Relaxed structures: SiC

The amount of As in SiC was varied, by putting it in place of one C atom (site 2 of 2) in cells of 72, 32 and 8 atoms. In each cell the atoms and the lattice relaxed.

As substituting for C (site 2 of 2) in SiC (P63mc), 2.78% As, relaxed in r2SCAN (our DFT code):
{"group": "P3m1", "cell": {"a": 9.296, "c": 10.147}, "sites": [["As", "1a", 0, 0, 0.4374], ["C", "1b", "1/3", "2/3", 0.4382], ["C", "1c", "2/3", "1/3", 0.4381], ["C", "3d", 0.111, 0.5555, 0.9384], ["C", "3d", 0.1114, 0.2228, 0.9372], ["C", "3d", 0.2221, 0.4443, 0.1881], ["C", "3d", 0.2224, 0.4448, 0.6874], ["C", "3d", 0.2264, 0.1132, 0.6928], ["C", "3d", 0.2265, 0.1133, 0.1813], ["C", "3d", 0.4472, 0.2236, 0.9383], ["C", "3d", 0.5556, 0.1112, 0.6879], ["C", "3d", 0.5557, 0.1113, 0.1875], ["C", "6e", 0.0001, 0.3377, 0.4378], ["Si", "1a", 0, 0, 0.2193], ["Si", "1b", "1/3", "2/3", 0.2505], ["Si", "1c", "2/3", "1/3", 0.25], ["Si", "3d", 0.111, 0.5555, 0.7505], ["Si", "3d", 0.112, 0.2239, 0.7504], ["Si", "3d", 0.2223, 0.4446, 0.0001], ["Si", "3d", 0.2226, 0.4453, 0.5007], ["Si", "3d", 0.2252, 0.1126, 0.9955], ["Si", "3d", 0.2563, 0.1281, 0.5109], ["Si", "3d", 0.448, 0.224, 0.753], ["Si", "3d", 0.5556, 0.1112, 0.0008], ["Si", "3d", 0.5557, 0.1114, 0.5006], ["Si", "6e", 0.334, 0.0004, 0.249]]}

As substituting for C (site 2 of 2) in SiC (P63mc), 2.78% As, relaxed in PBEsol (our DFT code):
{"group": "P3m1", "cell": {"a": 9.296, "c": 10.144}, "sites": [["As", "1a", 0, 0, 0.4374], ["C", "1b", "1/3", "2/3", 0.4382], ["C", "1c", "2/3", "1/3", 0.438], ["C", "3d", 0.1109, 0.5555, 0.9384], ["C", "3d", 0.1114, 0.2229, 0.9373], ["C", "3d", 0.2221, 0.4443, 0.1881], ["C", "3d", 0.2224, 0.4448, 0.6874], ["C", "3d", 0.2263, 0.1132, 0.6933], ["C", "3d", 0.2269, 0.1134, 0.1812], ["C", "3d", 0.4474, 0.2237, 0.9384], ["C", "3d", 0.5555, 0.111, 0.6878], ["C", "3d", 0.5556, 0.1113, 0.1877], ["C", "6e", 0.0004, 0.3379, 0.4376], ["Si", "1a", 0, 0, 0.2184], ["Si", "1b", "1/3", "2/3", 0.2505], ["Si", "1c", "2/3", "1/3", 0.2499], ["Si", "3d", 0.111, 0.5555, 0.7504], ["Si", "3d", 0.112, 0.2239, 0.7504], ["Si", "3d", 0.2223, 0.4446, 0.0001], ["Si", "3d", 0.2226, 0.4452, 0.5007], ["Si", "3d", 0.2253, 0.1127, 0.9953], ["Si", "3d", 0.257, 0.1285, 0.5112], ["Si", "3d", 0.4482, 0.2241, 0.753], ["Si", "3d", 0.5556, 0.1111, 0.0009], ["Si", "3d", 0.5557, 0.1114, 0.5005], ["Si", "6e", 0.3339, 0.0003, 0.2491]]}

As substituting for C (site 2 of 2) in SiC (P63mc), 6.25% As, relaxed in r2SCAN (our DFT code):
{"group": "P3m1", "cell": {"a": 6.247, "c": 10.245}, "sites": [["As", "1a", 0, 0, 0.4425], ["C", "1b", "1/3", "2/3", 0.1861], ["C", "1b", "1/3", "2/3", 0.6863], ["C", "1c", "2/3", "1/3", 0.938], ["C", "3d", 0.0051, 0.5026, 0.4351], ["C", "3d", 0.1672, 0.3344, 0.9377], ["C", "3d", 0.3362, 0.1681, 0.6948], ["C", "3d", 0.3379, 0.169, 0.1814], ["Si", "1a", 0, 0, 0.2248], ["Si", "1b", "1/3", "2/3", 0.4989], ["Si", "1b", "1/3", "2/3", 0.9995], ["Si", "1c", "2/3", "1/3", 0.7548], ["Si", "3d", 0.0002, 0.5001, 0.2479], ["Si", "3d", 0.1667, 0.3335, 0.751], ["Si", "3d", 0.3362, 0.1681, 0.9965], ["Si", "3d", 0.3877, 0.1938, 0.5132]]}

As substituting for C (site 2 of 2) in SiC (P63mc), 6.25% As, relaxed in HSE06 (our DFT code):
{"group": "P3m1", "cell": {"a": 6.237, "c": 10.226}, "sites": [["As", "1a", 0, 0, 0.4422], ["C", "1b", "1/3", "2/3", 0.1862], ["C", "1b", "1/3", "2/3", 0.6865], ["C", "1c", "2/3", "1/3", 0.9379], ["C", "3d", 0.0048, 0.5024, 0.4352], ["C", "3d", 0.1672, 0.3344, 0.9377], ["C", "3d", 0.3361, 0.1681, 0.6949], ["C", "3d", 0.3381, 0.169, 0.1813], ["Si", "1a", 0, 0, 0.2243], ["Si", "1b", "1/3", "2/3", 0.4989], ["Si", "1b", "1/3", "2/3", 0.9995], ["Si", "1c", "2/3", "1/3", 0.7547], ["Si", "3d", 0.0004, 0.5002, 0.248], ["Si", "3d", 0.1667, 0.3335, 0.751], ["Si", "3d", 0.3364, 0.1682, 0.9963], ["Si", "3d", 0.3874, 0.1937, 0.5133]]}

As substituting for C (site 2 of 2) in SiC (P63mc), 25% As, relaxed in r2SCAN (our DFT code):
8
Lattice="3.1629 0 0 -1.5814 2.7391 0 0 0 11.2814" pbc="T T T"
C 0 0 1.811
Si 0 1.826 2.371
As 0 1.826 4.75
Si 0 0 6.171
C 0 0 8.084
Si 1.581 0.913 8.662
C 1.581 0.913 10.578
Si 0 0 11.171

As substituting for C (site 2 of 2) in SiC (P63mc), 25% As, relaxed in PBEsol (our DFT code):
8
Lattice="3.1583 0 0 -1.5792 2.7352 0 0 0 11.2898" pbc="T T T"
C 0 0 1.81
Si 0 1.823 2.356
As 0 1.823 4.754
Si 0 0 6.186
C 0 0 8.094
Si 1.579 0.912 8.673
C 1.579 0.912 10.587
Si 0 0 11.178

As substituting for C (site 2 of 2) in SiC (P63mc), 25% As, relaxed in LDA (ABINIT):
8
Lattice="3.1368 0 0 -1.5684 2.7165 0 0 0 11.2059" pbc="T T T"
C 0 0 1.798
Si 0 1.811 2.343
As 0 1.811 4.716
Si 0 0 6.137
C 0 0 8.031
Si 1.568 0.906 8.609
C 1.568 0.906 10.509
Si 0 0 11.096

As substituting for C (site 2 of 2) in SiC (P63mc), 25% As, relaxed in SCAN (GPAW):
8
Lattice="3.1603 0 0 -1.5801 2.7369 0 0 0 11.285" pbc="T T T"
C 0 0 1.81
Si 0 1.825 2.374
As 0 1.825 4.753
Si 0 0 6.175
C 0 0 8.087
Si 1.58 0.912 8.661
C 1.58 0.912 10.58
Si 0 0 11.173

As substituting for C (site 2 of 2) in SiC (P63mc), 25% As, relaxed in HSE06 (our DFT code):
8
Lattice="3.1574 0 0 -1.5787 2.7344 0 0 0 11.2349" pbc="T T T"
C 0 0 1.808
Si 0 1.823 2.366
As 0 1.823 4.733
Si 0 0 6.14
C 0 0 8.047
Si 1.579 0.911 8.623
C 1.579 0.911 10.535
Si 0 0 11.126
